Relaxed structures: LiCuF2

In LiCuF2, every F atom was replaced by H or Cl. Each began in the structure of LiCuF2, and the atoms and the lattice relaxed within its symmetry.

LiCuCl2 (P4/mmm), unstable to distortion according to a learned potential, relaxed in PBE (ABINIT):
{"group": "P4/mmm", "cell": {"a": 3.642, "c": 5.14}, "sites": [["Cl", "1b", 0, 0, 0.5], ["Cl", "1c", 0.5, 0.5, 0], ["Cu", "1a", 0, 0, 0], ["Li", "1d", 0.5, 0.5, 0.5]]}
